Relaxed structures: Y3Cu9Al2

One point defect at a time was put into Y3Cu9Al2: Cu vacancy (6-fold site); Al-on-Cu antisite (10-fold site); Y vacancy (18-fold site). The perfect cell has 28 atoms. Its lattice was held, and the atoms relaxed.

Y3Cu9Al2 (C2/m), relaxed in r2SCAN:
{"group": "C2/m", "cell": {"a": 13.254, "b": 8.531, "c": 4.159, "beta": 108.24}, "sites": [["Al", "4h", 0, 0.3166, 0.5], ["Cu", "2b", 0, 0.5, 0], ["Cu", "8j", 0.1303, 0.2892, 0.13], ["Cu", "8j", 0.1627, 0.1472, 0.6624], ["Y", "2a", 0, 0, 0], ["Y", "4i", 0.2123, 0.5, 0.7126]]}

Y3Cu9Al2 (C2/m), relaxed in PBEsol:
{"group": "C2/m", "cell": {"a": 13.101, "b": 8.491, "c": 4.141, "beta": 108.41}, "sites": [["Al", "4h", 0, 0.315, 0.5], ["Cu", "2b", 0, 0.5, 0], ["Cu", "8j", 0.1316, 0.2891, 0.1313], ["Cu", "8j", 0.1634, 0.1461, 0.663], ["Y", "2a", 0, 0, 0], ["Y", "4i", 0.2121, 0.5, 0.7124]]}

A neutral Cu vacancy (6-fold site) in Y3Cu9Al2 (C2/m), 28-atom cell, relaxed in r2SCAN:
27
Lattice="2.0769 -4.2653 6.2929 -2.0769 -4.2653 -6.2929 8.3182 0 -0.0035" pbc="T T T"
Cu 4.172 -5.508 -4.267
Cu 0.009 -2.997 -4.271
Cu 4.165 -2.997 -4.286
Cu -0.003 -5.521 -4.241
Y 2.087 -4.228 -2.691
Y 6.241 -4.238 -2.675
Cu 4.15 -6.062 -1.697
Cu 0.009 -6.041 -1.687
Cu 4.17 -2.44 -1.673
Cu -0.009 -2.487 -1.553
Al 2.128 -5.836 -0.055
Y 0.016 -8.43 0.008
Al 6.187 -5.814 -0.042
Cu 4.142 -4.244 -0.045
Al 2.071 -2.714 0.012
Cu 8.328 -4.397 0.087
Al 6.245 -2.779 0.05
Cu 4.163 -6.016 1.64
Cu 8.321 -2.451 1.586
Cu 4.16 -2.5 1.669
Y 1.995 -4.337 2.652
Y 6.315 -4.329 2.677
Cu 4.131 -5.52 4.242
Cu 4.15 -3.025 4.193
Cu 8.321 -2.993 4.219
Cu 8.339 -5.463 4.454
Y 6.214 -4.262 6.287

A neutral Cu vacancy (6-fold site) in Y3Cu9Al2 (C2/m), 28-atom cell, relaxed in PBEsol:
27
Lattice="2.0697 -4.2455 6.2149 -2.0697 -4.2455 -6.2149 8.2826 0 -0.0012" pbc="T T T"
Cu -0.001 -5.478 -4.185
Cu 4.149 -5.468 -4.214
Cu -0.011 -2.974 -4.19
Cu 4.164 -2.978 -4.216
Y 2.08 -4.209 -2.658
Y 6.209 -4.228 -2.639
Cu 0.009 -6.013 -1.674
Cu 4.132 -6.038 -1.693
Cu 4.149 -2.429 -1.66
Cu -0.008 -2.486 -1.552
Y 4.125 -8.485 -0.004
Y 0.013 -8.399 0.004
Al 2.117 -5.824 -0.05
Al 6.164 -5.803 -0.037
Cu 4.124 -4.232 -0.041
Al 6.217 -2.753 0.046
Al 2.064 -2.686 0.011
Cu 8.293 -4.377 0.103
Cu 4.145 -5.995 1.643
Cu 8.285 -2.434 1.588
Cu 4.142 -2.484 1.655
Y 1.99 -4.309 2.617
Y 6.287 -4.305 2.644
Cu 4.132 -3.02 4.137
Cu 4.113 -5.486 4.185
Cu 8.288 -2.991 4.162
Cu 8.306 -5.445 4.367

A neutral Al-on-Cu antisite (10-fold site) in Y3Cu9Al2 (C2/m), 28-atom cell, relaxed in r2SCAN:
28
Lattice="2.0769 -4.2653 6.2929 -2.0769 -4.2653 -6.2929 8.3182 0 -0.0035" pbc="T T T"
Y -2.009 -4.253 -6.258
Cu 0.002 -5.515 -4.251
Cu 4.166 -5.5 -4.289
Cu -0.019 -2.972 -4.185
Cu 4.183 -2.993 -4.207
Y 2.078 -4.276 -2.663
Y 6.244 -4.348 -2.671
Cu -0.015 -6.096 -1.622
Cu 4.173 -6.078 -1.635
Cu 4.183 -2.457 -1.607
Cu -0.022 -2.448 -1.611
Y 4.081 -8.494 0.015
Al 6.241 -5.858 0.011
Al 2.076 -5.822 0.022
Cu 0.017 -4.275 -0.023
Cu 4.146 -4.283 -0.001
Al 6.246 -2.769 0.011
Al 2.076 -2.701 -0.019
Cu 4.163 -6.088 1.64
Cu 8.312 -6.01 1.64
Cu 8.315 -2.492 1.63
Cu 4.165 -2.411 1.571
Y 2.172 -4.203 2.642
Y 6.141 -4.22 2.643
Al 8.319 -5.546 4.133
Cu 4.155 -5.535 4.241
Cu 8.312 -3.063 4.245
Cu 4.158 -2.985 4.261

A neutral Al-on-Cu antisite (10-fold site) in Y3Cu9Al2 (C2/m), 28-atom cell, relaxed in PBEsol:
28
Lattice="2.0697 -4.2455 6.2149 -2.0697 -4.2455 -6.2149 8.2826 0 -0.0012" pbc="T T T"
Y -2.002 -4.236 -6.18
Cu -0.001 -5.482 -4.184
Cu 4.149 -5.467 -4.217
Cu -0.023 -2.971 -4.131
Cu 4.166 -2.987 -4.14
Y 2.066 -4.25 -2.626
Y 6.219 -4.319 -2.625
Cu -0.015 -6.071 -1.62
Cu 4.153 -6.048 -1.635
Cu -0.019 -2.43 -1.606
Cu 4.162 -2.443 -1.594
Y 4.064 -8.456 0.019
Al 6.211 -5.851 0.011
Al 2.07 -5.812 0.016
Cu 0.016 -4.252 -0.029
Cu 4.13 -4.263 0.005
Al 2.066 -2.673 -0.014
Al 6.221 -2.741 0.023
Cu 4.145 -6.066 1.636
Cu 8.279 -5.992 1.615
Cu 8.281 -2.482 1.631
Cu 4.147 -2.399 1.575
Y 2.163 -4.189 2.603
Y 6.117 -4.207 2.607
Al 8.283 -5.508 4.079
Cu 4.14 -5.496 4.183
Cu 4.142 -2.978 4.189
Cu 8.276 -3.049 4.179

A neutral Y vacancy (18-fold site) in Y3Cu9Al2 (C2/m), 28-atom cell, relaxed in r2SCAN:
{"group": "C2/m", "cell": {"a": 13.254, "b": 8.531, "c": 8.318, "beta": 108.24}, "sites": [["Al", "8j", 0.0016, 0.306, 0.7488], ["Cu", "2b", 0, 0.5, 0], ["Cu", "2d", 0, 0.5, 0.5], ["Cu", "8j", 0.1164, 0.2696, 0.059], ["Cu", "8j", 0.1275, 0.2892, 0.5642], ["Cu", "8j", 0.1696, 0.1476, 0.3409], ["Cu", "8j", 0.173, 0.1524, 0.8319], ["Y", "2c", 0, 0, 0.5], ["Y", "4i", 0.2035, 0.5, 0.3451], ["Y", "4i", 0.2116, 0.5, 0.8608]]}

A neutral Y vacancy (18-fold site) in Y3Cu9Al2 (C2/m), 28-atom cell, relaxed in PBEsol:
{"group": "C2/m", "cell": {"a": 13.101, "b": 8.491, "c": 8.283, "beta": 108.41}, "sites": [["Al", "8j", 0.0019, 0.3016, 0.7501], ["Cu", "2b", 0, 0.5, 0], ["Cu", "2d", 0, 0.5, 0.5], ["Cu", "8j", 0.1186, 0.2705, 0.0602], ["Cu", "8j", 0.1275, 0.2884, 0.5643], ["Cu", "8j", 0.1709, 0.1468, 0.3417], ["Cu", "8j", 0.1755, 0.1518, 0.8331], ["Y", "2c", 0, 0, 0.5], ["Y", "4i", 0.2021, 0.5, 0.3456], ["Y", "4i", 0.2109, 0.5, 0.8593]]}
